Relaxed structures: Fe2ZrSi2

Films of Fe2ZrSi2 with (100) faces were cut to different thicknesses. Each has the bulk's composition, and bare surfaces. Indices refer to the conventional cell of the ordered crystal (I4/mmm). The in-plane lattice was held at the bulk's, and all atoms relaxed.

The (100) surface of Fe2ZrSi2 (I4/mmm), 3.8 Å film, relaxed in PBEsol (GPAW) (doubtful):
10
Lattice="9.3174 0 0 0 3.8073 0 0 0 14.9037" pbc="T T F"
Si 1.226 1.904 6.011
Si 8.091 1.904 6.011
Fe 2.294 0 6.83
Fe 7.023 0 6.83
Zr 4.659 1.904 7.222
Zr 0 0 7.681
Fe 2.364 1.904 8.073
Fe 6.953 1.904 8.073
Si 3.433 0 8.892
Si 5.885 0 8.892

The (100) surface of Fe2ZrSi2 (I4/mmm), 5.7 Å film, relaxed in PBEsol (GPAW) (doubtful):
15
Lattice="9.3174 0 0 0 3.8073 0 0 0 16.8074" pbc="T T F"
Si 1.209 1.904 6.422
Si 8.109 1.904 6.422
Fe 2.417 0 6.485
Fe 6.901 0 6.485
Zr 4.659 1.904 6.741
Zr 0 0 8.404
Si 3.456 0 8.404
Si 5.861 0 8.404
Fe 2.295 1.904 8.404
Fe 7.023 1.904 8.404
Zr 4.659 1.904 10.066
Fe 2.417 0 10.323
Fe 6.901 0 10.323
Si 1.209 1.904 10.386
Si 8.109 1.904 10.386

The (100) surface of Fe2ZrSi2 (I4/mmm), 7.6 Å film, relaxed in PBEsol (GPAW) (doubtful):
20
Lattice="9.3174 0 0 0 3.8073 0 0 0 18.7111" pbc="T T F"
Si 1.232 1.904 6.394
Si 8.086 1.904 6.394
Fe 2.477 0 6.513
Fe 6.841 0 6.513
Zr 4.659 1.904 6.748
Zr 0 0 8.347
Fe 2.347 1.904 8.369
Fe 6.97 1.904 8.369
Si 3.479 0 8.483
Si 5.838 0 8.483
Si 1.18 1.904 10.228
Si 8.138 1.904 10.228
Fe 2.312 0 10.342
Fe 7.006 0 10.342
Zr 4.659 1.904 10.364
Zr 0 0 11.963
Fe 2.182 1.904 12.198
Fe 7.135 1.904 12.198
Si 3.427 0 12.317
Si 5.89 0 12.317
